Relaxed structures: Mg2GeO4

In Mg2GeO4, one Ge atom in 4 was replaced by Ti, Mo or Ru. All runs used one cell of 28 atoms, in which the atoms and the lattice relaxed.

Mg2GeO4 (I41/amd), relaxed in HSE06 (VASP):
{"group": "I4_1/amd", "origin": 2, "cell": {"a": 5.828, "c": 8.241}, "sites": [["Ge", "4a", 0, 0.25, 0.875], ["Mg", "8d", 0, 0, 0.5], ["O", "16h", 0, 0.001, 0.7505]]}

Mg2GeO4 (started in I41/amd), relaxed in PBEsol (VASP):
{"group": "Fd-3m", "origin": 2, "cell": {"a": 8.26}, "sites": [["Ge", "8a", 0.125, 0.125, 0.125], ["Mg", "16d", 0, 0, 0.5], ["O", "32e", 0.0001, 0.0001, 0.7499]]}

Ti substituting for Ge in Mg2GeO4 (I41/amd), 1 in 4, relaxed in HSE06 (VASP):
{"group": "P-4m2", "cell": {"a": 5.851, "c": 8.276}, "sites": [["Ge", "1c", 0.5, 0.5, 0.5], ["Ge", "2g", 0, 0.5, 0.7497], ["Mg", "4j", 0, 0.2518, 0.3764], ["Mg", "4k", 0.2505, 0.5, 0.127], ["O", "4j", 0, 0.251, 0.626], ["O", "4j", 0, 0.2544, 0.1283], ["O", "4k", 0.2481, 0.5, 0.8746], ["O", "4k", 0.2518, 0.5, 0.3767], ["Ti", "1a", 0, 0, 0]]}

Ti substituting for Ge in Mg2GeO4 (I41/amd), 1 in 4, relaxed in PBEsol (VASP):
{"group": "P-4m2", "cell": {"a": 5.862, "c": 8.293}, "sites": [["Ge", "1c", 0.5, 0.5, 0.5], ["Ge", "2g", 0, 0.5, 0.7498], ["Mg", "4j", 0, 0.2517, 0.3763], ["Mg", "4k", 0.2504, 0.5, 0.1269], ["O", "4j", 0, 0.2497, 0.6255], ["O", "4j", 0, 0.2549, 0.1285], ["O", "4k", 0.2493, 0.5, 0.8754], ["O", "4k", 0.2507, 0.5, 0.376], ["Ti", "1a", 0, 0, 0]]}

Ti substituting for Ge in Mg2GeO4 (I41/amd), 1 in 4, relaxed in r2SCAN (VASP):
{"group": "P-4m2", "cell": {"a": 5.852, "c": 8.276}, "sites": [["Ge", "1c", 0.5, 0.5, 0.5], ["Ge", "2g", 0, 0.5, 0.7496], ["Mg", "4j", 0, 0.2518, 0.3763], ["Mg", "4k", 0.2506, 0.5, 0.1269], ["O", "4j", 0, 0.2497, 0.6254], ["O", "4j", 0, 0.2558, 0.129], ["O", "4k", 0.2492, 0.5, 0.8752], ["O", "4k", 0.2507, 0.5, 0.3761], ["Ti", "1a", 0, 0, 0]]}

Mo substituting for Ge in Mg2GeO4 (I41/amd), 1 in 4, spin-polarized, relaxed in HSE06 (VASP):
{"group": "P-4m2", "cell": {"a": 5.877, "c": 8.322}, "sites": [["Ge", "1c", 0.5, 0.5, 0.5], ["Ge", "2g", 0, 0.5, 0.749], ["Mg", "4j", 0, 0.2534, 0.3781], ["Mg", "4k", 0.2517, 0.5, 0.1291], ["Mo", "1a", 0, 0, 0], ["O", "4j", 0, 0.251, 0.6266], ["O", "4j", 0, 0.2639, 0.135], ["O", "4k", 0.2466, 0.5, 0.8749], ["O", "4k", 0.2526, 0.5, 0.3781]]}

Mo substituting for Ge in Mg2GeO4 (I41/amd), 1 in 4, spin-polarized, relaxed in PBEsol (VASP):
{"group": "P-4m2", "cell": {"a": 5.884, "c": 8.342}, "sites": [["Ge", "1c", 0.5, 0.5, 0.5], ["Ge", "2g", 0, 0.5, 0.7493], ["Mg", "4j", 0, 0.2531, 0.3782], ["Mg", "4k", 0.2521, 0.5, 0.1288], ["Mo", "1a", 0, 0, 0], ["O", "4j", 0, 0.2495, 0.6261], ["O", "4j", 0, 0.2636, 0.1349], ["O", "4k", 0.2479, 0.5, 0.876], ["O", "4k", 0.2514, 0.5, 0.3772]]}

Mo substituting for Ge in Mg2GeO4 (I41/amd), 1 in 4, spin-polarized, relaxed in r2SCAN (VASP):
{"group": "P-4m2", "cell": {"a": 5.876, "c": 8.322}, "sites": [["Ge", "1c", 0.5, 0.5, 0.5], ["Ge", "2g", 0, 0.5, 0.7492], ["Mg", "4j", 0, 0.2534, 0.3782], ["Mg", "4k", 0.2518, 0.5, 0.129], ["Mo", "1a", 0, 0, 0], ["O", "4j", 0, 0.2497, 0.6261], ["O", "4j", 0, 0.2653, 0.1357], ["O", "4k", 0.2477, 0.5, 0.8757], ["O", "4k", 0.2515, 0.5, 0.3775]]}

Ru substituting for Ge in Mg2GeO4 (I41/amd), 1 in 4, relaxed in HSE06 (VASP):
{"group": "P-4m2", "cell": {"a": 5.865, "c": 8.297}, "sites": [["Ge", "1c", 0.5, 0.5, 0.5], ["Ge", "2g", 0, 0.5, 0.7497], ["Mg", "4j", 0, 0.2521, 0.3777], ["Mg", "4k", 0.2524, 0.5, 0.1275], ["O", "4j", 0, 0.251, 0.6264], ["O", "4j", 0, 0.262, 0.1327], ["O", "4k", 0.2475, 0.5, 0.8748], ["O", "4k", 0.252, 0.5, 0.3773], ["Ru", "1a", 0, 0, 0]]}

Ru substituting for Ge in Mg2GeO4 (I41/amd), 1 in 4, relaxed in PBEsol (VASP):
{"group": "P-4m2", "cell": {"a": 5.874, "c": 8.312}, "sites": [["Ge", "1c", 0.5, 0.5, 0.5], ["Ge", "2g", 0, 0.5, 0.7501], ["Mg", "4j", 0, 0.2519, 0.3776], ["Mg", "4k", 0.2526, 0.5, 0.1273], ["O", "4j", 0, 0.2499, 0.6259], ["O", "4j", 0, 0.2629, 0.1329], ["O", "4k", 0.2488, 0.5, 0.8756], ["O", "4k", 0.2508, 0.5, 0.3766], ["Ru", "1a", 0, 0, 0]]}

Ru substituting for Ge in Mg2GeO4 (I41/amd), 1 in 4, relaxed in r2SCAN (VASP):
{"group": "P-4m2", "cell": {"a": 5.865, "c": 8.297}, "sites": [["Ge", "1c", 0.5, 0.5, 0.5], ["Ge", "2g", 0, 0.5, 0.7499], ["Mg", "4j", 0, 0.2522, 0.3777], ["Mg", "4k", 0.2526, 0.5, 0.1274], ["O", "4j", 0, 0.2498, 0.6259], ["O", "4j", 0, 0.264, 0.1336], ["O", "4k", 0.2487, 0.5, 0.8755], ["O", "4k", 0.2509, 0.5, 0.3768], ["Ru", "1a", 0, 0, 0]]}
